Relaxed structures: BaAl2TiO6

In BaAl2TiO6, every Ti atom was replaced by Zr or Hf. Each began in the structure of BaAl2TiO6, and the atoms and the lattice relaxed within its symmetry.

BaAl2TiO6 (R32), unstable to distortion according to a learned potential, relaxed in r2SCAN (our DFT code):
{"group": "R32", "cell": {"a": 5.286, "c": 13.368}, "sites": [["Al", "6c", 0, 0, 0.259], ["Ba", "3a", 0, 0, 0], ["O", "9d", 0, 0.465, 0], ["O", "9e", 0, 0.6416, 0.5], ["Ti", "3b", 0, 0, 0.5]]}

BaAl2TiO6 (R32), unstable to distortion according to a learned potential, relaxed in PBEsol (our DFT code):
{"group": "R32", "cell": {"a": 5.273, "c": 13.279}, "sites": [["Al", "6c", 0, 0, 0.2576], ["Ba", "3a", 0, 0, 0], ["O", "9d", 0, 0.4642, 0], ["O", "9e", 0, 0.6405, 0.5], ["Ti", "3b", 0, 0, 0.5]]}

BaAl2TiO6 (R32), unstable to distortion according to a learned potential, relaxed in PBEsol+U (VASP):
{"group": "R32", "cell": {"a": 5.284, "c": 13.227}, "sites": [["Al", "6c", 0, 0, 0.2567], ["Ba", "3a", 0, 0, 0], ["O", "9d", 0, 0.4645, 0], ["O", "9e", 0, 0.6337, 0.5], ["Ti", "3b", 0, 0, 0.5]]}

BaAl2ZrO6 (R32), unstable to distortion according to a learned potential, relaxed in r2SCAN (our DFT code):
{"group": "R32", "cell": {"a": 5.345, "c": 13.152}, "sites": [["Al", "6c", 0, 0, 0.2548], ["Ba", "3a", 0, 0, 0], ["O", "9d", 0, 0.4664, 0], ["O", "9e", 0, 0.6125, 0.5], ["Zr", "3b", 0, 0, 0.5]]}

BaAl2ZrO6 (R32), unstable to distortion according to a learned potential, relaxed in PBEsol+U (VASP):
{"group": "R32", "cell": {"a": 5.334, "c": 13.074}, "sites": [["Al", "6c", 0, 0, 0.254], ["Ba", "3a", 0, 0, 0], ["O", "9d", 0, 0.4654, 0], ["O", "9e", 0, 0.6122, 0.5], ["Zr", "3b", 0, 0, 0.5]]}

BaAl2HfO6 (R32), unstable to distortion according to a learned potential, relaxed in r2SCAN (our DFT code):
{"group": "R32", "cell": {"a": 5.339, "c": 13.14}, "sites": [["Al", "6c", 0, 0, 0.2546], ["Ba", "3a", 0, 0, 0], ["Hf", "3b", 0, 0, 0.5], ["O", "9d", 0, 0.4659, 0], ["O", "9e", 0, 0.6155, 0.5]]}

BaAl2HfO6 (R32), unstable to distortion according to a learned potential, relaxed in PBEsol (our DFT code):
{"group": "R32", "cell": {"a": 5.329, "c": 13.074}, "sites": [["Al", "6c", 0, 0, 0.254], ["Ba", "3a", 0, 0, 0], ["Hf", "3b", 0, 0, 0.5], ["O", "9d", 0, 0.465, 0], ["O", "9e", 0, 0.6151, 0.5]]}

BaAl2HfO6 (R32), unstable to distortion according to a learned potential, relaxed in PBEsol+U (VASP):
{"group": "R32", "cell": {"a": 5.325, "c": 13.06}, "sites": [["Al", "6c", 0, 0, 0.2539], ["Ba", "3a", 0, 0, 0], ["Hf", "3b", 0, 0, 0.5], ["O", "9d", 0, 0.4648, 0], ["O", "9e", 0, 0.6161, 0.5]]}

BaAl2HfO6 (R32), held on the lattice of BaAl2TiO6, relaxed in r2SCAN (our DFT code):
{"group": "R32", "cell": {"a": 5.286, "c": 13.37}, "sites": [["Al", "6c", 0, 0, 0.255], ["Ba", "3a", 0, 0, 0], ["Hf", "3b", 0, 0, 0.5], ["O", "9d", 0, 0.4693, 0], ["O", "9e", 0, 0.614, 0.5]]}

BaAl2HfO6 (R32), held on the lattice of BaAl2TiO6, relaxed in PBEsol (our DFT code):
{"group": "R32", "cell": {"a": 5.273, "c": 13.278}, "sites": [["Al", "6c", 0, 0, 0.2542], ["Ba", "3a", 0, 0, 0], ["Hf", "3b", 0, 0, 0.5], ["O", "9d", 0, 0.4685, 0], ["O", "9e", 0, 0.6132, 0.5]]}

BaAl2HfO6 (R32), held on the lattice of BaAl2TiO6, relaxed in PBEsol+U (VASP):
{"group": "R32", "cell": {"a": 5.284, "c": 13.227}, "sites": [["Al", "6c", 0, 0, 0.2541], ["Ba", "3a", 0, 0, 0], ["Hf", "3b", 0, 0, 0.5], ["O", "9d", 0, 0.4675, 0], ["O", "9e", 0, 0.6148, 0.5]]}
